Relaxed structures: Ti2MoSe2Te4

In Ti2MoSe2Te4, every Mo atom was replaced by Zr, Ta or Re. Each began in the structure of Ti2MoSe2Te4, and the atoms and the lattice relaxed within its symmetry.

Ti2MoSe2Te4 (P3m1), relaxed in r2SCAN+rVV10:
{"group": "P3m1", "cell": {"a": 3.586, "c": 20.861}, "sites": [["Mo", "1b", "1/3", "2/3", 0.6656], ["Se", "1b", "1/3", "2/3", 0.2735], ["Se", "1b", "1/3", "2/3", 0.4245], ["Te", "1a", 0, 0, 0.5805], ["Te", "1a", 0, 0, 0.7508], ["Te", "1b", "1/3", "2/3", 0.0901], ["Te", "1b", "1/3", "2/3", 0.9165], ["Ti", "1a", 0, 0, 0.0034], ["Ti", "1a", 0, 0, 0.3486]]}

Ti2ZrSe2Te4 (P3m1), relaxed in rVV10:
{"group": "P3m1", "cell": {"a": 3.765, "c": 20.609}, "sites": [["Se", "1b", "1/3", "2/3", 0.2676], ["Se", "1b", "1/3", "2/3", 0.419], ["Te", "1a", 0, 0, 0.5714], ["Te", "1a", 0, 0, 0.7597], ["Te", "1b", "1/3", "2/3", 0.0958], ["Te", "1b", "1/3", "2/3", 0.9224], ["Ti", "1a", 0, 0, 0.0097], ["Ti", "1a", 0, 0, 0.3426], ["Zr", "1b", "1/3", "2/3", 0.6654]]}

Ti2TaSe2Te4 (P3m1), relaxed in rVV10:
{"group": "P3m1", "cell": {"a": 3.687, "c": 20.652}, "sites": [["Se", "1b", "1/3", "2/3", 0.2692], ["Se", "1b", "1/3", "2/3", 0.4222], ["Ta", "1b", "1/3", "2/3", 0.6651], ["Te", "1a", 0, 0, 0.575], ["Te", "1a", 0, 0, 0.7555], ["Te", "1b", "1/3", "2/3", 0.0948], ["Te", "1b", "1/3", "2/3", 0.9192], ["Ti", "1a", 0, 0, 0.0075], ["Ti", "1a", 0, 0, 0.345]]}

Ti2ReSe2Te4 (P3m1), spin-polarized, unstable to distortion according to a learned potential, relaxed in rVV10:
{"group": "P3m1", "cell": {"a": 3.669, "c": 20.266}, "sites": [["Re", "1b", "1/3", "2/3", 0.6648], ["Se", "1b", "1/3", "2/3", 0.2719], ["Se", "1b", "1/3", "2/3", 0.4281], ["Te", "1a", 0, 0, 0.5789], ["Te", "1a", 0, 0, 0.7504], ["Te", "1b", "1/3", "2/3", 0.0931], ["Te", "1b", "1/3", "2/3", 0.9137], ["Ti", "1a", 0, 0, 0.0043], ["Ti", "1a", 0, 0, 0.3485]]}
